Relaxed structures: Sn3Ge3Si

One point defect at a time was put into Sn3Ge3Si: Sn vacancy (site 2 of 6); Si interstitial. The perfect cell has 28 atoms. Its lattice was held, and the atoms relaxed.

Sn3Ge3Si (Imm2), relaxed in r2SCAN:
{"group": "Imm2", "cell": {"a": 4.25, "b": 4.274, "c": 42.347}, "sites": [["Ge", "2a", 0, 0, 0.1431], ["Ge", "2a", 0, 0, 0.4345], ["Ge", "2a", 0, 0, 0.861], ["Ge", "2a", 0, 0, 0.9985], ["Ge", "2b", 0, 0.5, 0.2461], ["Ge", "2b", 0, 0.5, 0.9666], ["Si", "2a", 0, 0, 0.5707], ["Si", "2b", 0, 0.5, 0.6738], ["Sn", "2a", 0, 0, 0.2824], ["Sn", "2a", 0, 0, 0.7092], ["Sn", "2b", 0, 0.5, 0.1062], ["Sn", "2b", 0, 0.5, 0.3979], ["Sn", "2b", 0, 0.5, 0.5354], ["Sn", "2b", 0, 0.5, 0.8247]]}

Sn3Ge3Si (Imm2), relaxed in PBEsol:
{"group": "Imm2", "cell": {"a": 4.235, "b": 4.269, "c": 42.266}, "sites": [["Ge", "2a", 0, 0, 0.2459], ["Ge", "2a", 0, 0, 0.9668], ["Ge", "2b", 0, 0.5, 0.1431], ["Ge", "2b", 0, 0.5, 0.4347], ["Ge", "2b", 0, 0.5, 0.861], ["Ge", "2b", 0, 0.5, 0.9985], ["Si", "2a", 0, 0, 0.6736], ["Si", "2b", 0, 0.5, 0.5707], ["Sn", "2a", 0, 0, 0.1062], ["Sn", "2a", 0, 0, 0.3981], ["Sn", "2a", 0, 0, 0.5356], ["Sn", "2a", 0, 0, 0.8248], ["Sn", "2b", 0, 0.5, 0.2821], ["Sn", "2b", 0, 0.5, 0.7088]]}

A neutral Si interstitial in Sn3Ge3Si (Imm2), 28-atom cell, relaxed in r2SCAN:
29
Lattice="-4.2497 4.274 0 -4.2497 -4.274 0 2.1248 2.137 21.1733" pbc="T T T"
Ge -4.249 -2.104 1.199
Ge -4.25 2.2 1.386
Ge -2.237 -2.024 2.631
Ge -2.013 2.251 2.63
Sn -6.311 0.139 4.192
Sn -2.188 0.139 4.191
Ge -4.25 3.588 5.434
Si -4.25 1.141 5.501
Sn -4.25 -1.864 7.088
Ge -4.25 0.707 7.863
Sn -4.251 3.754 8.117
Sn -6.454 1.702 9.127
Sn -2.046 1.706 9.127
Ge -2.105 -0.402 10.783
Ge -2.144 3.872 10.789
Sn -4.247 -0.254 12.317
Sn -4.252 3.996 12.347
Si -4.249 1.887 13.826
Si 0 1.899 13.804
Ge -6.379 1.938 15.086
Ge -2.12 1.949 15.089
Sn -2.122 -0.174 16.623
Sn -2.128 4.104 16.648
Si -4.236 -0.078 18.112
Si -4.263 4.192 18.118
Sn -4.244 2.075 19.596
Sn -0.005 2.078 19.592
Ge -2.124 2.201 21.145
Ge -2.126 6.396 21.126

A neutral Si interstitial in Sn3Ge3Si (Imm2), 28-atom cell, relaxed in PBEsol:
29
Lattice="-4.2348 4.2686 0 -4.2348 -4.2686 0 2.1174 2.1343 21.1331" pbc="T T T"
Ge -4.234 -2.097 1.214
Ge -4.235 2.206 1.416
Ge -2.225 -2.017 2.657
Ge -2.009 2.253 2.656
Sn -6.272 0.142 4.226
Sn -2.197 0.142 4.224
Ge -4.235 3.612 5.473
Si -4.234 1.155 5.553
Sn -4.237 -1.898 6.909
Ge -4.235 0.629 7.905
Sn -4.237 3.711 8.172
Sn -6.477 1.712 9.045
Sn -1.995 1.717 9.047
Ge -2.104 -0.394 10.721
Ge -2.13 3.876 10.728
Sn -4.231 -0.241 12.28
Sn -4.238 3.98 12.297
Si -0.001 1.892 13.749
Si -4.233 1.886 13.794
Ge -6.363 1.936 15.042
Ge -2.106 1.951 15.047
Sn -2.115 -0.175 16.582
Sn -2.119 4.101 16.613
Si -4.219 -0.07 18.081
Si -4.25 4.19 18.085
Sn -4.227 2.077 19.568
Sn -0.008 2.079 19.559
Ge -2.115 2.212 21.129
Ge -2.119 6.392 21.101
